Computed properties of CuAlTe2 (Ama2)

This crystal was modelled from CuAlTe2 (I-42d) by rearranging the Al and Cu atoms into a pattern of space group Ama2.

HSE06: hybrid DFT (VASP), gave the structure
G0W0@r2SCAN: many-body GW (VASP), at the HSE06 geometry

Computing times, on virtual CPUs of a shared Intel Xeon server
Method | k-points | One run
HSE06 (VASP) | 2×2×2 | not given
r2SCAN (VASP) | 4×4×3 | not given
TASK (GPAW) | 4×4×3 | 6.9 min on 2 CPUs
PBE0 (VASP) | 2×2×2 | not given
G0W0@r2SCAN (VASP) | 2×2×2 | not given
One run is the wall time to compute the 16-atom cell from scratch, at fixed geometry with those k-points, plus any analysis of its bands, orbitals and charges, which differs between methods. Semilocal runs correct the energies, forces and stresses of HSE06 (VASP) for a coarse k-mesh, and a single run's time leaves them out.

The G0W0@r2SCAN gap is rough, as its basis and k-mesh aren't fully converged. Spin-orbit coupling is left out of the properties listed below, though the crystal holds Te. The HSE06 k-mesh is coarse, which can put its gap about 0.05 eV off.

Property | Method and value
Band gap (eV) | HSE06 gives 0.72, G0W0@r2SCAN gives 0.61
Formation energy (eV/atom) | HSE06 gives −0.471
Volume per atom (Å³) | HSE06 gives 27.69

In HSE06 the valence edge is mainly Te p and Cu d; the conduction edge is mainly Al s and Te s. PBE0 typically makes a semiconductor's gap 0.5 eV too wide. The hybrid PBE0 in the program VASP disagrees on the band gap, giving 1.40 eV. WC in the program GPAW disagrees on the band gap, giving 0.00 eV.

A sample of this composition has been made, with a cell that fits I-42d (quoted by Xiong et al., 2025).

At 0 K, the machine-learned potential MACE-MPA-0 finds no imaginary vibration at the zone centre. In HSE06 another ordering, of space group Fdd2, lies 43 meV/atom lower.

The crystal is orthorhombic (Ama2). Its primitive cell in extended XYZ format, in Å:
16
Lattice="-3.0274 3.0274 6.0282 3.0274 -3.0274 6.0282 6.0694 6.0694 0" pbc="T T T"
Al 0.149 2.886 9.046
Al 5.921 3.183 9.046
Al 0 0 6.131
Al 3.035 3.035 6.131
Cu 3.035 3.035 11.972
Cu 2.948 0.087 9.014
Cu 3.122 5.982 9.014
Cu 0 0 11.972
Te 1.517 1.517 4.468
Te 4.518 4.586 10.621
Te 1.566 -1.555 7.529
Te 1.48 4.601 7.529
Te 1.552 1.483 10.621
Te 4.552 4.552 4.468
Te 4.59 1.469 7.529
Te 4.503 7.625 7.529